Relaxed structures: AlNbO4

The crystal structure of AlNbO4 was changed from C2/m to F-43m, I41md or P2/c. The composition was held, and the atoms and the lattice relaxed within each structure's symmetry.

AlNbO4 (C2/m), relaxed in SOGGA (VASP):
{"group": "C2/m", "cell": {"a": 12.133, "b": 3.762, "c": 6.459, "beta": 107.81}, "sites": [["Al", "4i", 0.202, 0, 0.3229], ["Nb", "4i", 0.1049, 0, 0.7342], ["O", "4i", 0.057, 0, 0.363], ["O", "4i", 0.141, 0, 0.0248], ["O", "4i", 0.1421, 0.5, 0.7022], ["O", "4i", 0.2368, 0.5, 0.3574]]}

AlNbO4 (F-43m), relaxed in SOGGA (VASP):
{"group": "F-43m", "cell": {"a": 8.275}, "sites": [["Al", "4a", 0, 0, 0], ["Nb", "4c", 0.25, 0.25, 0.25], ["O", "16e", 0.1222, 0.1222, 0.1222]]}

AlNbO4 (I41md), relaxed in SOGGA (VASP):
{"group": "I4_1md", "cell": {"a": 6.455, "c": 5.897}, "sites": [["Al", "4a", 0, 0, 0.7514], ["Nb", "4a", 0, 0, 0.2404], ["O", "8b", 0, 0.1946, 0.5151], ["O", "8b", 0, 0.2004, 0.0015]]}

AlNbO4 (P2/c), relaxed in SOGGA (VASP):
{"group": "P2/c", "cell": {"a": 4.537, "b": 5.428, "c": 4.855, "beta": 91.93}, "sites": [["Al", "2e", 0, 0.1572, 0.75], ["Nb", "2f", 0.5, 0.3118, 0.25], ["O", "4g", 0.2233, 0.1103, 0.4298], ["O", "4g", 0.267, 0.3834, 0.9135]]}
